Relaxed structures: La6PtSe5

In La6PtSe5, one La atom in 18 (site 1 of 2) was replaced by Sr, Zr or Hf. All runs used one cell of 36 atoms, in which the atoms and the lattice relaxed.

La6PtSe5 (C2/m), relaxed in PBEsol:
{"group": "C2/m", "cell": {"a": 7.382, "b": 12.76, "c": 7.373, "beta": 109.5}, "sites": [["La", "4i", 0.2465, 0, 0.751], ["La", "8j", 0.2457, 0.1645, 0.2456], ["Pt", "2a", 0, 0, 0], ["Se", "2d", 0, 0.5, 0.5], ["Se", "4g", 0, 0.3344, 0], ["Se", "4h", 0, 0.1705, 0.5]]}

La6PtSe5 (C2/m), relaxed in HSE06:
{"group": "C2/m", "cell": {"a": 7.477, "b": 12.913, "c": 7.458, "beta": 109.61}, "sites": [["La", "4i", 0.2451, 0, 0.7523], ["La", "8j", 0.2436, 0.1633, 0.244], ["Pt", "2a", 0, 0, 0], ["Se", "2d", 0, 0.5, 0.5], ["Se", "4g", 0, 0.3343, 0], ["Se", "4h", 0, 0.1713, 0.5]]}

Sr substituting for La (site 1 of 2) in La6PtSe5 (C2/m), 1 in 18, relaxed in r2SCAN:
36
Lattice="1.2386 -6.4884 7.0595 1.2386 6.4884 7.0595 -10.0493 0 7.0796" pbc="T T T"
Se -5.011 0 3.542
La 0.04 -4.391 5.342
Sr -0.063 0 5.294
La 0.04 4.391 5.342
La -3.735 -2.103 5.354
La -3.735 2.103 5.354
Se -2.514 -4.322 7.059
Se -6.286 -2.151 7.082
Pt -2.631 0 7.13
Se -6.286 2.151 7.082
Se -2.514 4.322 7.059
La -1.323 -2.087 8.763
La -1.323 2.087 8.763
La -5.02 0 8.855
Se -7.542 -4.254 10.603
Se -0.035 -4.24 10.566
Se -3.781 -2.234 10.609
Se -7.56 0 10.623
Se -0.024 0 10.579
Se -3.781 2.234 10.609
Se -0.035 4.24 10.566
Se -7.542 4.254 10.603
La -6.245 -2.112 12.425
La -2.582 0 12.385
La -6.245 2.112 12.425
Se -8.802 -2.155 14.141
Pt -5.042 0 14.136
Se -8.802 2.155 14.141
La -7.597 -4.385 15.847
La -3.825 -2.107 15.847
La 0.013 0 15.842
La -3.825 2.107 15.847
La -7.597 4.385 15.847
La -7.486 0 15.887
La -5.104 0 19.45
Pt -7.57 0 21.195

Sr substituting for La (site 1 of 2) in La6PtSe5 (C2/m), 1 in 18, relaxed in PBEsol:
36
Lattice="1.2241 -6.3874 6.9524 1.2241 6.3874 6.9524 -9.8715 0 6.9615" pbc="T T T"
Se -4.925 0 3.48
La 0.025 -4.296 5.245
Sr -0.044 0 5.21
La 0.025 4.296 5.245
La -3.682 -2.098 5.25
La -3.682 2.098 5.25
Se -6.171 -2.114 6.966
Pt -9.868 0 6.961
Pt -2.573 0 7.01
Se -6.171 2.114 6.966
La -1.275 -2.081 8.643
La -1.275 2.081 8.643
La -4.941 0 8.721
Se -7.404 -4.206 10.435
Se -0.021 -4.19 10.406
Se -3.708 -2.18 10.439
Se -0.012 0 10.42
Se -3.708 2.18 10.439
Se -7.404 4.206 10.435
Se -0.021 4.19 10.406
Se -7.417 0 10.453
La -6.144 -2.106 12.212
La -2.5 0 12.177
La -6.144 2.106 12.212
Se -8.639 -2.121 13.915
Se -1.243 -2.127 13.903
Pt -4.943 0 13.913
Se -8.639 2.121 13.915
Se -1.243 2.127 13.903
La -7.433 -4.289 15.615
La -3.733 -2.1 15.616
La 0.003 0 15.62
La -3.733 2.1 15.616
La -7.433 4.289 15.615
La -7.374 0 15.652
La -4.975 0 19.13

Sr substituting for La (site 1 of 2) in La6PtSe5 (C2/m), 1 in 18, relaxed in HSE06:
36
Lattice="1.2321 -6.4641 7.0286 1.2321 6.4641 7.0286 -10.0088 0 7.0507" pbc="T T T"
Se -4.988 0 3.528
La 0.035 -4.365 5.314
La -3.728 -2.11 5.325
Sr -0.06 0 5.27
La -3.728 2.11 5.325
La 0.035 4.365 5.314
Se -2.504 -4.305 7.029
Se -2.504 4.305 7.029
Se -6.261 -2.142 7.054
Pt -2.624 0 7.098
Se -6.261 2.142 7.054
La -1.316 -2.089 8.73
La -1.316 2.089 8.73
La -5.015 0 8.827
Se -0.037 -4.225 10.518
Se -0.026 0 10.531
Se -0.037 4.225 10.518
Se -7.512 -4.243 10.556
Se -3.768 -2.22 10.563
Se -7.533 0 10.582
Se -3.768 2.22 10.563
Se -7.512 4.243 10.556
La -2.56 0 12.327
La -6.224 -2.116 12.366
La -6.224 2.116 12.366
Se -8.768 -2.148 14.083
Pt -5.023 0 14.076
Se -8.768 2.148 14.083
La -7.561 -4.359 15.783
La -3.806 -2.111 15.784
La -7.469 0 15.826
La -0.005 0 15.776
La -3.806 2.111 15.784
La -7.561 4.359 15.783
La -5.072 0 19.361
Pt -7.541 0 21.103

Zr substituting for La (site 1 of 2) in La6PtSe5 (C2/m), 1 in 18, relaxed in r2SCAN:
36
Lattice="1.2316 -6.434 7.0275 1.2316 6.434 7.0275 -9.9814 0 7.0455" pbc="T T T"
La -2.417 0 1.778
Se -4.981 0 3.528
Se -1.177 -2.097 3.61
Se -1.177 2.097 3.61
La 0.02 -4.321 5.318
La 0.02 4.321 5.318
La -3.664 -2.048 5.364
Zr -0.113 0 5.357
La -3.664 2.048 5.364
Se 1.167 -2.028 6.929
Se 1.167 2.028 6.929
Se -6.244 -2.136 7.031
Pt -2.328 0 6.967
Se -6.244 2.136 7.031
La -1.289 -2.091 8.739
La -1.289 2.091 8.739
La -4.949 0 8.789
Se -7.507 -4.232 10.543
Se -7.507 4.232 10.543
Se -3.747 -2.228 10.563
Se -7.656 0 10.603
Se -0.013 0 10.551
Se -3.747 2.228 10.563
La -6.25 -2.079 12.331
La -2.572 0 12.314
La -6.25 2.079 12.331
Se -1.271 -2.119 14.071
Pt -5.022 0 14.051
Pt 2.463 0 14.052
Se -1.271 2.119 14.071
La -7.569 -4.316 15.758
La -3.81 -2.093 15.773
La -7.48 0 15.776
La -3.81 2.093 15.773
La -7.569 4.316 15.758
La -5.071 0 19.352

Zr substituting for La (site 1 of 2) in La6PtSe5 (C2/m), 1 in 18, relaxed in PBEsol:
36
Lattice="1.2121 -6.3276 6.9221 1.2121 6.3276 6.9221 -9.8094 0 6.9374" pbc="T T T"
La -2.397 0 1.761
Se -4.892 0 3.477
Se -1.164 -2.054 3.553
Se -1.164 2.054 3.553
La 0.006 -4.223 5.222
Zr -0.012 0 5.198
La 0.006 4.223 5.222
La -3.615 -2.032 5.279
La -3.615 2.032 5.279
Se 1.142 -1.992 6.824
Se 1.142 1.992 6.824
Se -6.139 -2.1 6.927
Pt -2.267 0 6.859
Se -6.139 2.1 6.927
La -1.252 -2.089 8.633
La -1.252 2.089 8.633
La -4.911 0 8.692
Se -7.378 -4.179 10.383
Se -3.681 -2.183 10.413
Se -7.517 0 10.426
Se -0.012 0 10.392
Se -3.681 2.183 10.413
Se -7.378 4.179 10.383
La -6.16 -2.066 12.132
La -2.502 0 12.12
La -6.16 2.066 12.132
Pt -4.934 0 13.842
Pt 2.421 0 13.837
Se -1.245 -2.085 13.861
Se -1.245 2.085 13.861
La -7.431 -4.213 15.53
La -7.373 0 15.545
La -7.431 4.213 15.53
La -3.727 -2.084 15.554
La -3.727 2.084 15.554
La -4.958 0 19.049

Zr substituting for La (site 1 of 2) in La6PtSe5 (C2/m), 1 in 18, relaxed in HSE06:
36
Lattice="1.2264 -6.4077 6.999 1.2264 6.4077 6.999 -9.9371 0 7.0166" pbc="T T T"
Pt 0 0 -0.001
La -2.417 0 1.773
Se -4.959 0 3.513
Se -1.168 -2.078 3.598
Se -1.168 2.078 3.598
La 0.015 -4.295 5.292
La -3.65 -2.047 5.339
Zr -0.112 0 5.342
La -3.65 2.047 5.339
La 0.015 4.295 5.292
Se 1.16 -2.015 6.898
Pt -2.307 0 6.935
Se 1.16 2.015 6.898
Se -6.217 -2.128 7.002
Se -6.217 2.128 7.002
La -1.281 -2.091 8.71
La -1.281 2.091 8.71
La -4.93 0 8.753
Se -7.473 -4.222 10.5
Se -3.732 -2.214 10.522
Se -0.012 0 10.509
Se -3.732 2.214 10.522
Se -7.473 4.222 10.5
Se -7.62 0 10.557
La -6.228 -2.081 12.273
La -2.551 0 12.258
La -6.228 2.081 12.273
Se -1.265 -2.109 14.013
Pt -5 0 13.991
Se -1.265 2.109 14.013
La -7.529 -4.286 15.701
La -3.788 -2.095 15.715
La -7.457 0 15.717
La -3.788 2.095 15.715
La -7.529 4.286 15.701
La -5.039 0 19.27

Hf substituting for La (site 1 of 2) in La6PtSe5 (C2/m), 1 in 18, relaxed in r2SCAN:
36
Lattice="1.2303 -6.4293 7.0255 1.2303 6.4293 7.0255 -9.9839 0 7.0457" pbc="T T T"
La -2.419 0 1.766
Se -4.981 0 3.525
Se -1.153 -2.06 3.633
Se -1.153 2.06 3.633
La 0.024 -4.324 5.313
La 0.024 4.324 5.313
La -3.664 -2.044 5.366
Hf -0.173 0 5.401
La -3.664 2.044 5.366
Se 1.157 -1.996 6.897
Se 1.157 1.996 6.897
Se -6.244 -2.135 7.03
Pt -9.982 0 7.044
Pt -2.33 0 6.977
Se -6.244 2.135 7.03
La -1.288 -2.092 8.739
La -1.288 2.092 8.739
La -4.956 0 8.795
Se -7.506 -4.23 10.539
Se -0.012 0 10.546
Se -7.506 4.23 10.539
Se -3.744 -2.231 10.56
Se -7.711 0 10.632
Se -3.744 2.231 10.56
La -6.246 -2.079 12.322
La -2.569 0 12.305
La -6.246 2.079 12.322
Pt -5.025 0 14.042
Se -1.271 -2.118 14.063
Se -1.271 2.118 14.063
La -7.569 -4.307 15.748
La -7.569 4.307 15.748
La -3.811 -2.09 15.767
La -7.48 0 15.781
La -3.811 2.09 15.767
La -5.075 0 19.349

Hf substituting for La (site 1 of 2) in La6PtSe5 (C2/m), 1 in 18, relaxed in PBEsol:
36
Lattice="1.2113 -6.3225 6.9204 1.2113 6.3225 6.9204 -9.8098 0 6.9369" pbc="T T T"
La -2.399 0 1.753
Se -4.892 0 3.476
Se -1.144 -2.027 3.568
Se -1.144 2.027 3.568
La 0.009 -4.226 5.217
Hf -0.065 0 5.234
La 0.009 4.226 5.217
La -3.613 -2.027 5.281
La -3.613 2.027 5.281
Se 1.135 -1.967 6.798
Se 1.135 1.967 6.798
Se -6.135 -2.098 6.925
Pt -2.26 0 6.861
Se -6.135 2.098 6.925
La -1.249 -2.091 8.633
La -1.249 2.091 8.633
La -4.925 0 8.703
Se -7.375 -4.176 10.379
Se -3.676 -2.185 10.41
Se -0.012 0 10.388
Se -3.676 2.185 10.41
Se -7.375 4.176 10.379
Se -7.572 0 10.455
La -6.154 -2.067 12.124
La -2.5 0 12.115
La -6.154 2.067 12.124
Pt -4.936 0 13.835
Pt 2.42 0 13.835
Se -1.244 -2.083 13.854
Se -1.244 2.083 13.854
La -7.429 -4.202 15.517
La -3.726 -2.081 15.548
La -7.37 0 15.549
La -3.726 2.081 15.548
La -7.429 4.202 15.517
La -4.96 0 19.045

Hf substituting for La (site 1 of 2) in La6PtSe5 (C2/m), 1 in 18, relaxed in HSE06:
36
Lattice="1.2256 -6.4053 6.9977 1.2256 6.4053 6.9977 -9.9397 0 7.0169" pbc="T T T"
La -2.418 0 1.76
Se -4.959 0 3.511
Se -1.148 -2.051 3.613
Se -1.148 2.051 3.613
La 0.019 -4.299 5.286
La -3.651 -2.043 5.341
La -3.651 2.043 5.341
La 0.019 4.299 5.286
Hf -0.17 0 5.379
Se 1.153 -1.989 6.87
Se 1.153 1.989 6.87
Se -6.215 -2.127 7
Pt -9.937 0 7.016
Pt -2.32 0 6.95
Se -6.215 2.127 7
La -1.281 -2.093 8.71
La -1.281 2.093 8.71
La -4.94 0 8.761
Se -7.472 -4.22 10.497
Se -3.728 -2.219 10.52
Se -0.011 0 10.505
Se -3.728 2.219 10.52
Se -7.472 4.22 10.497
Se -7.672 0 10.586
La -6.223 -2.083 12.266
La -2.548 0 12.251
La -6.223 2.083 12.266
Se -1.264 -2.109 14.007
Pt -5.003 0 13.985
Se -1.264 2.109 14.007
La -7.527 -4.279 15.692
La -3.788 -2.092 15.71
La -7.456 0 15.724
La -3.788 2.092 15.71
La -7.527 4.279 15.692
La -5.042 0 19.269
